Relaxed structures: GaAl4B3P8

The amount of Si in GaAl4B3P8 was varied, by putting it in place of one P atom (site 6 of 6) in cells of 32 and 16 atoms. In each cell the atoms and the lattice relaxed.

Si substituting for P (site 6 of 6) in GaAl4B3P8 (Cm), 6.25% Si, relaxed in r2SCAN (VASP):
32
Lattice="0 -7.2393 0 -6.3534 3.6196 -0.0475 4.1465 0 -11.8301" pbc="T T T"
B -2.193 -3.62 -11.853
Al 0.987 -5.423 -11.849
Al 0.987 -1.816 -11.849
P -0.306 -3.62 -11.211
P -0.11 0 -11.074
P 3.189 -5.601 -10.987
P 3.189 -1.639 -10.987
B 3.123 -5.468 -8.914
Ga -0.075 -3.62 -8.943
B 3.123 -1.772 -8.914
Al -0.051 0 -8.808
P 2.235 -3.62 -8.357
P -1.358 -1.819 -8.237
P -1.358 1.819 -8.237
Si 2.232 0 -7.983
Al -1.065 -5.416 -5.937
B -4.258 -3.62 -5.889
Al 2.08 -3.62 -5.941
Al -1.065 -1.824 -5.937
P -2.357 -3.62 -5.277
P -2.15 0 -5.178
P 1.129 -5.61 -5.041
P 1.129 -1.63 -5.041
Ga -2.135 -3.62 -3.02
B -5.283 -1.861 -3.02
B -5.283 1.861 -3.02
Al -2.122 0 -2.912
P 0.16 -3.62 -2.422
P -3.404 -1.818 -2.313
P -3.404 1.818 -2.313
P 0.115 0 -2.101
Al -0.01 -3.62 -0.046

Si substituting for P (site 6 of 6) in GaAl4B3P8 (Cm), 6.25% Si, relaxed in PBEsol (VASP):
32
Lattice="0 -7.2035 0 -6.3489 3.6017 -0.0618 4.1167 0 -11.7761" pbc="T T T"
Al 0.966 -5.4 -11.799
B -2.22 -3.602 -11.82
Al 0.966 -1.804 -11.799
P -0.344 -3.602 -11.175
P -0.15 0 -11.012
P 3.166 -5.586 -10.934
P 3.166 -1.618 -10.934
B 3.093 -5.441 -8.877
Ga -0.094 -3.602 -8.912
B 3.093 -1.762 -8.877
Al -0.051 0 -8.741
P 2.22 -3.602 -8.341
P -1.394 -1.811 -8.22
P -1.394 1.811 -8.22
Si 2.23 0 -7.936
Al -1.062 -5.384 -5.924
B -4.261 -3.602 -5.869
Al 2.059 -3.602 -5.924
Al -1.062 -1.82 -5.924
P -2.374 -3.602 -5.258
P -2.163 0 -5.171
P 1.126 -5.594 -5.011
P 1.126 -1.61 -5.011
Ga -2.135 -3.602 -3.006
B -5.294 -1.857 -3.019
B -5.294 1.857 -3.019
Al -2.12 0 -2.902
P 0.163 -3.602 -2.428
P -3.422 -1.81 -2.317
P -3.422 1.81 -2.317
P 0.118 0 -2.087
Al -0.018 -3.602 -0.052

Si substituting for P (site 6 of 6) in GaAl4B3P8 (Cm), 12.5% Si, relaxed in r2SCAN (VASP):
16
Lattice="2.0611 0 -5.9073 0 -7.2408 0 -6.3673 3.6204 -0.0656" pbc="T T T"
Al -1.087 -5.425 -5.938
B -4.292 -3.62 -5.893
Al -1.087 -1.816 -5.938
P -2.392 -3.62 -5.295
P -2.206 0 -5.181
P 1.112 -5.606 -5.044
P 1.112 -1.634 -5.044
Ga -2.141 -3.62 -3.022
B -5.32 -1.841 -3.046
B -5.32 1.841 -3.046
Al -2.126 0 -2.904
P 0.166 -3.62 -2.44
P -3.441 -1.818 -2.341
P -3.441 1.818 -2.341
Si 0.152 0 -2.073
Al -0.015 -3.62 -0.052

Si substituting for P (site 6 of 6) in GaAl4B3P8 (Cm), 12.5% Si, relaxed in PBEsol (VASP):
16
Lattice="2.0325 0 -5.875 0 -7.2016 0 -6.3634 3.6008 -0.0947" pbc="T T T"
B -4.306 -3.601 -5.887
P -2.42 -3.601 -5.285
P -2.25 0 -5.16
P 1.093 -5.589 -5.012
P 1.093 -1.612 -5.012
B 1.025 -5.43 -2.969
Ga -2.15 -3.601 -3.017
B 1.025 -1.772 -2.969
Al -2.113 0 -2.877
P 0.158 -3.601 -2.448
P -3.471 -1.806 -2.359
P -3.471 1.806 -2.359
Si 0.159 0 -2.049
Al -3.133 -5.401 -0.05
Al -0.025 -3.601 -0.064
Al -3.133 -1.8 -0.05
